Relaxed structures: MnPt3

In MnPt3, one Mn atom in 8 was replaced by Al or Ga. All runs used one cell of 32 atoms, in which the atoms and the lattice relaxed.

Al substituting for Mn in MnPt3 (Pm-3m), 1 in 8, spin-polarized, relaxed in r2SCAN (our DFT code):
{"group": "Pm-3m", "cell": {"a": 7.812}, "sites": [["Al", "1a", 0, 0, 0], ["Mn", "1b", 0.5, 0.5, 0.5], ["Mn", "3c", 0, 0.5, 0.5], ["Mn", "3d", 0, 0, 0.5], ["Pt", "12i", 0, 0.2491, 0.2491], ["Pt", "12j", 0.2497, 0.2497, 0.5]]}

Al substituting for Mn in MnPt3 (Pm-3m), 1 in 8, spin-polarized, relaxed in PBEsol (VASP):
{"group": "Pm-3m", "cell": {"a": 7.741}, "sites": [["Al", "1a", 0, 0, 0], ["Mn", "1b", 0.5, 0.5, 0.5], ["Mn", "3c", 0, 0.5, 0.5], ["Mn", "3d", 0, 0, 0.5], ["Pt", "12i", 0, 0.25, 0.25], ["Pt", "12j", 0.25, 0.25, 0.5]]}

Al substituting for Mn in MnPt3 (Pm-3m), 1 in 8, spin-polarized, relaxed in LDA (our DFT code):
{"group": "Pm-3m", "cell": {"a": 7.684}, "sites": [["Al", "1a", 0, 0, 0], ["Mn", "1b", 0.5, 0.5, 0.5], ["Mn", "3c", 0, 0.5, 0.5], ["Mn", "3d", 0, 0, 0.5], ["Pt", "12i", 0, 0.2502, 0.2502], ["Pt", "12j", 0.25, 0.25, 0.5]]}

Ga substituting for Mn in MnPt3 (Pm-3m), 1 in 8, spin-polarized, relaxed in r2SCAN (our DFT code):
{"group": "Pm-3m", "cell": {"a": 7.817}, "sites": [["Ga", "1a", 0, 0, 0], ["Mn", "1b", 0.5, 0.5, 0.5], ["Mn", "3c", 0, 0.5, 0.5], ["Mn", "3d", 0, 0, 0.5], ["Pt", "12i", 0, 0.2501, 0.2501], ["Pt", "12j", 0.25, 0.25, 0.5]]}

Ga substituting for Mn in MnPt3 (Pm-3m), 1 in 8, spin-polarized, relaxed in PBEsol (VASP):
{"group": "Pm-3m", "cell": {"a": 7.745}, "sites": [["Ga", "1a", 0, 0, 0], ["Mn", "1b", 0.5, 0.5, 0.5], ["Mn", "3c", 0, 0.5, 0.5], ["Mn", "3d", 0, 0, 0.5], ["Pt", "12i", 0, 0.2509, 0.2509], ["Pt", "12j", 0.2502, 0.2502, 0.5]]}

Ga substituting for Mn in MnPt3 (Pm-3m), 1 in 8, spin-polarized, relaxed in LDA (our DFT code):
{"group": "Pm-3m", "cell": {"a": 7.688}, "sites": [["Ga", "1a", 0, 0, 0], ["Mn", "1b", 0.5, 0.5, 0.5], ["Mn", "3c", 0, 0.5, 0.5], ["Mn", "3d", 0, 0, 0.5], ["Pt", "12i", 0, 0.2511, 0.2511], ["Pt", "12j", 0.2503, 0.2503, 0.5]]}
